Trigonal RbLiZnO2 from first principles

RbLiZnO2 was derived from KLiZnO2 (P3m1) by replacing K by Rb.

How was it computed?
r2SCAN: meta-GGA DFT (VASP), gave the structure
HSE06: hybrid DFT (Quantum ESPRESSO), at the r2SCAN geometry

Computing times, on virtual CPUs of a shared Intel Xeon server
Method | k-points | One run
r2SCAN (VASP) | 9×9×4 | not given
LAK (VASP) | 9×9×4 | not given
HSE06 (Quantum ESPRESSO) | 5×5×2 | 4.3 min on 6 CPUs
DD-r2SCANH (VASP) | 5×5×2 | not given
One run is the wall time to compute the 5-atom cell from scratch, at fixed geometry with those k-points, plus any analysis of its bands, orbitals and charges, which differs between methods. One run of DD-r2SCANH (VASP) leaves out the run for its permittivity.

A mobility here is the drift mobility that phonons alone allow, with no impurities, defects or alloy disorder; a Hall mobility can be 0.6 to 2 times that. It is from the Boltzmann equation at the r2SCAN geometry, with bands fitted to a separate HSE06 run and spin–orbit coupling added. The phonons and couplings are PBEsol's, as the program for them takes no meta-GGA. The phonons are adjusted to match the speeds of sound and zone-centre vibrations of r2SCAN (VASP), and PBEsol's permittivity is lowered by a rule tuned to measured ones. In tests with r2SCAN the mobility was 0.7 to 1.2 times the highest measured one for the purest crystals (Si, Ge, GaAs and InP). Across 33 crystals this ratio was typically 1.3, as it was with PBEsol, and between 0.8 and 5 in four cases out of five. A change of under about 10% can be numerical.

Where are the atoms?
The crystal is trigonal (P3m1). Its primitive cell in POSCAR format:
RbLiZnO2
1.0
3.3923 0 0
-1.6962 2.9378 0
0 0 6.7562
Li O Rb Zn
1 2 1 1
Direct
0.3333 0.6667 0.3497
0.3333 0.6667 0.6734
0.6667 0.3333 0.2977
0 0 0.0003
0.6667 0.3333 0.5862

What is known of its stability?
At 0 K, r2SCAN finds no imaginary vibration at the zone centre.

What does the calculation predict?
Property | Method and value
Band gap (eV) | r2SCAN gives 2.33, HSE06 gives 3.24
Formation energy (eV/atom) | r2SCAN gives −1.647
Volume per atom (Å³) | r2SCAN gives 13.47
Electron mobility at 300 K (mean over directions), in cm²/(V s) | r2SCAN gives 100

In r2SCAN the gap is direct; the valence edge is mainly O p; the conduction edge is mainly Zn s and O s. The hybrid DD-r2SCANH in the program VASP disagrees on the band gap, giving 4.52 eV.